Relaxed structures: Mn2As

One point defect at a time was put into Mn2As: Mn vacancy (13-fold site); Mn vacancy (12-fold site). The perfect cell has 24 atoms. Its lattice was held, and the atoms relaxed.

A neutral Mn vacancy (13-fold site) in Mn2As (P4/nmm), 24-atom cell, spin-polarized, relaxed in PBEsol (VASP):
{"group": "I4mm", "cell": {"a": 7.093, "c": 12.492}, "sites": [["As", "2a", 0, 0, 0.3622], ["As", "2a", 0, 0, 0.8717], ["As", "4b", 0, 0.5, 0.3679], ["As", "8c", 0.2465, 0.2465, 0.1319], ["Mn", "2a", 0, 0, 0.676], ["Mn", "4b", 0, 0.5, 0.1762], ["Mn", "8c", 0.2424, 0.2424, 0.8247], ["Mn", "8d", 0, 0.247, 0.4996], ["Mn", "8d", 0, 0.2526, 0.0002]]}

A neutral Mn vacancy (12-fold site) in Mn2As (P4/nmm), 24-atom cell, spin-polarized, relaxed in PBEsol (VASP):
{"group": "I-4m2", "cell": {"a": 7.093, "c": 12.492}, "sites": [["As", "8i", 0, 0.2403, 0.869], ["As", "8i", 0, 0.2493, 0.372], ["Mn", "2b", 0, 0, 0.5], ["Mn", "4f", 0, 0.5, 0.5026], ["Mn", "8g", 0.2411, 0.2411, 0], ["Mn", "8i", 0, 0.2554, 0.676], ["Mn", "8i", 0, 0.2603, 0.1791]]}
